Relaxed structures: PtNiCuAl3

In PtNiCuAl3, every Pt atom was replaced by Co, Ru or Rh. Each began in the structure of PtNiCuAl3, and the atoms and the lattice relaxed within its symmetry.

PtNiCuAl3 (P4mm), relaxed in PBEsol (VASP):
{"group": "P4mm", "cell": {"a": 2.986, "c": 8.752}, "sites": [["Al", "1b", 0.5, 0.5, 0.1734], ["Al", "1b", 0.5, 0.5, 0.5085], ["Al", "1b", 0.5, 0.5, 0.8175], ["Cu", "1a", 0, 0, 0.342], ["Ni", "1a", 0, 0, 0.6613], ["Pt", "1a", 0, 0, 0.9974]]}

CoNiCuAl3 (P4mm), held on the lattice of PtNiCuAl3, spin-polarized, relaxed in PBEsol (VASP):
{"group": "P4mm", "cell": {"a": 2.986, "c": 8.751}, "sites": [["Al", "1b", 0.5, 0.5, 0.1524], ["Al", "1b", 0.5, 0.5, 0.5108], ["Al", "1b", 0.5, 0.5, 0.8367], ["Co", "1a", 0, 0, 0.9977], ["Cu", "1a", 0, 0, 0.331], ["Ni", "1a", 0, 0, 0.6714]]}
